Relaxed structures: SrAuF4

One point defect at a time was put into SrAuF4: Sr vacancy; Au-on-Sr antisite; Au interstitial. The perfect cell has 24 atoms. Its lattice was held, and the atoms relaxed.

A neutral Sr vacancy in SrAuF4 (I4/mcm), 24-atom cell, relaxed in r2SCAN:
{"group": "C222", "cell": {"a": 8.26, "b": 11.166, "c": 8.26}, "sites": [["Au", "4k", 0.25, 0.25, 0.2602], ["Au", "4k", 0.25, 0.25, 0.7545], ["F", "8l", 0.0653, 0.1345, 0.2747], ["F", "8l", 0.0848, 0.3896, 0.256], ["F", "8l", 0.2304, 0.3727, 0.9251], ["F", "8l", 0.2417, 0.38, 0.5818], ["Sr", "2b", 0, 0.5, 0], ["Sr", "2c", 0, 0.5, 0.5], ["Sr", "2d", 0, 0, 0.5]]}

A neutral Sr vacancy in SrAuF4 (I4/mcm), 24-atom cell, relaxed in PBEsol:
{"group": "C222", "cell": {"a": 8.253, "b": 11.073, "c": 8.253}, "sites": [["Au", "4k", 0.25, 0.25, 0.2616], ["Au", "4k", 0.25, 0.25, 0.7545], ["F", "8l", 0.0664, 0.1336, 0.275], ["F", "8l", 0.0852, 0.39, 0.2566], ["F", "8l", 0.2296, 0.3737, 0.9251], ["F", "8l", 0.2415, 0.3808, 0.582], ["Sr", "2b", 0, 0.5, 0], ["Sr", "2c", 0, 0.5, 0.5], ["Sr", "2d", 0, 0, 0.5]]}

A neutral Au-on-Sr antisite in SrAuF4 (I4/mcm), 24-atom cell, relaxed in r2SCAN:
{"group": "C222", "cell": {"a": 8.26, "b": 11.166, "c": 8.26}, "sites": [["Au", "2a", 0, 0, 0], ["Au", "4k", 0.25, 0.25, 0.2512], ["Au", "4k", 0.25, 0.25, 0.753], ["F", "8l", 0.0737, 0.1198, 0.2536], ["F", "8l", 0.0741, 0.3846, 0.2516], ["F", "8l", 0.2481, 0.3835, 0.5749], ["F", "8l", 0.2489, 0.382, 0.9275], ["Sr", "2b", 0, 0.5, 0], ["Sr", "2c", 0, 0.5, 0.5], ["Sr", "2d", 0, 0, 0.5]]}

A neutral Au-on-Sr antisite in SrAuF4 (I4/mcm), 24-atom cell, relaxed in PBEsol:
{"group": "C222", "cell": {"a": 8.253, "b": 11.073, "c": 8.253}, "sites": [["Au", "2a", 0, 0, 0], ["Au", "4k", 0.25, 0.25, 0.2511], ["Au", "4k", 0.25, 0.25, 0.7527], ["F", "8l", 0.0742, 0.1185, 0.2522], ["F", "8l", 0.0744, 0.3852, 0.2515], ["F", "8l", 0.2482, 0.3842, 0.575], ["F", "8l", 0.2495, 0.1171, 0.9268], ["Sr", "2b", 0, 0.5, 0], ["Sr", "2c", 0, 0.5, 0.5], ["Sr", "2d", 0, 0, 0.5]]}

A neutral Au interstitial in SrAuF4 (I4/mcm), 24-atom cell, relaxed in r2SCAN:
25
Lattice="-2.9204 2.9204 -5.5832 2.9204 -2.9204 -5.5832 -5.8408 -5.8408 0" pbc="T T T"
F -1.921 -0.887 -9.63
Sr -5.488 -5.981 -8.791
Sr -2.964 -2.46 -8.01
F -4.498 -4.088 -7.895
F -3.721 -0.256 -7.435
F -1.159 0.984 -7.235
F -3.75 -6.775 -7.098
F -0.822 -1.726 -6.917
F -1.746 -4.535 -6.787
Au -5.896 -4.448 -5.574
F -8.308 -2.943 -5.554
Au -2.853 -5.703 -5.532
Au 0.118 -2.748 -5.493
Au -5.74 -1.497 -5.506
Au -3.106 -0.014 -5.506
F -3.908 -6.788 -4.175
F -1.9 -4.542 -4.071
F -0.831 -1.699 -4.105
F -4.857 -4.074 -3.89
F -4.94 -1.33 -3.688
F -2.503 0.246 -3.593
Sr -2.971 -2.508 -2.957
Sr -5.539 -5.948 -2.351
F -3.59 -4.513 -1.756
F -1.909 -0.908 -1.304

A neutral Au interstitial in SrAuF4 (I4/mcm), 24-atom cell, relaxed in PBEsol:
25
Lattice="-2.9177 2.9177 -5.5364 2.9177 -2.9177 -5.5364 -5.8354 -5.8354 0" pbc="T T T"
F -1.92 -0.876 -9.536
Sr -5.496 -5.983 -8.706
Sr -2.967 -2.473 -7.964
F -4.487 -4.099 -7.843
F -3.722 -0.275 -7.406
F -1.144 1.002 -7.152
F -3.733 -6.768 -7.029
F -0.857 -1.715 -6.881
F -1.749 -4.553 -6.726
Au -2.853 -5.7 -5.482
Au -5.869 -4.416 -5.514
F -8.263 -2.924 -5.49
Au 0.105 -2.731 -5.451
Au -5.699 -1.516 -5.464
Au -3.157 -0.026 -5.481
F -3.898 -6.778 -4.136
F -0.844 -1.668 -4.055
F -1.918 -4.553 -4.039
F -4.84 -4.077 -3.832
F -4.937 -1.365 -3.634
F -2.561 0.253 -3.588
Sr -2.953 -2.497 -2.933
Sr -5.511 -5.937 -2.306
F -3.555 -4.505 -1.753
F -1.897 -0.89 -1.321
